Relaxed structures: Mo2Se2TeS

In a sheet of Mo2Se2TeS, one Mo atom in 12 (next to 2 Mo, 2 S, 3 Se and 1 Te) was replaced by Sn or Ta. All runs used one cell of 36 atoms, in which the atoms and the in-plane lattice relaxed.

Sn substituting for Mo (next to 2 Mo, 2 S, 3 Se and 1 Te) in a sheet of Mo2Se2TeS, 1 in 12, relaxed in PBE:
36
Lattice="6.0935 -10.0971 0 6.144 10.1262 0 0 0 16.6226" pbc="T T F"
Se 5.685 7.718 6.427
Se 5.522 -5.929 6.462
Se 5.679 -2.652 6.459
Se 5.667 0.713 6.49
Se 11.634 0.91 6.517
Se 5.71 4.369 6.598
Te 8.761 -4.213 6.716
Te 2.62 -0.875 6.664
Te 8.637 2.543 6.787
S 2.254 2.538 6.855
S 2.683 -4.076 7.097
S 8.803 -0.893 7.156
Mo 5.002 -1.051 8.215
Sn 4.469 2.493 8.202
Mo 4.924 -7.533 8.294
Mo 4.968 -4.279 8.264
Mo 11.099 -0.794 8.272
Mo 7.34 0.475 8.293
Mo 7.459 4.643 8.3
Mo 5.03 6.179 8.255
Mo 7.228 -5.952 8.374
Mo 7.328 -2.591 8.417
Mo 1.174 0.865 8.352
Mo 7.32 7.704 8.426
S 3.471 0.61 9.497
S 3.549 -5.849 9.572
S 9.671 -2.486 9.617
Se 6.813 2.566 9.767
Te 3.54 -2.543 10.004
Te 9.615 0.848 9.968
Te 3.506 4.455 9.956
Se 6.646 -7.588 10.186
Se 6.618 -4.229 10.169
Se 6.578 -0.915 10.193
Se 0.505 -0.791 10.18
Se 6.622 6.009 10.205

Ta substituting for Mo (next to 2 Mo, 2 S, 3 Se and 1 Te) in a sheet of Mo2Se2TeS, 1 in 12, relaxed in PBE:
36
Lattice="6.0289 -9.8706 0 6.0165 9.8625 0 0 0 16.6226" pbc="T T F"
Se 5.517 -5.753 6.416
Se 5.52 0.804 6.394
Se 5.504 4.126 6.444
Se 5.523 7.415 6.414
Se 5.532 -2.489 6.464
Se 11.524 0.808 6.47
Te 8.593 -4.13 6.663
Te 2.568 -0.844 6.656
Te 8.584 2.445 6.667
S 2.517 2.489 7.043
S 2.571 -4.081 7.099
S 8.59 -0.807 7.098
Mo 4.906 -7.374 8.231
Mo 4.861 -4.148 8.24
Mo 10.88 -0.856 8.243
Mo 4.915 -0.829 8.224
Ta 4.81 2.432 8.236
Mo 4.905 5.811 8.231
Mo 7.144 -5.788 8.391
Mo 7.201 -2.446 8.385
Mo 1.161 0.839 8.373
Mo 7.148 0.774 8.404
Mo 7.199 4.145 8.381
Mo 7.145 7.374 8.395
S 3.44 0.769 9.529
S 9.483 4.082 9.538
S 9.489 -2.496 9.551
Te 3.466 -2.457 9.967
Te 9.482 0.825 9.972
Te 3.443 4.168 9.994
Se 6.541 -7.419 10.197
Se 6.526 -4.111 10.152
Se 0.505 -0.812 10.154
Se 6.524 -0.848 10.212
Se 6.579 2.485 10.173
Se 6.523 5.751 10.206
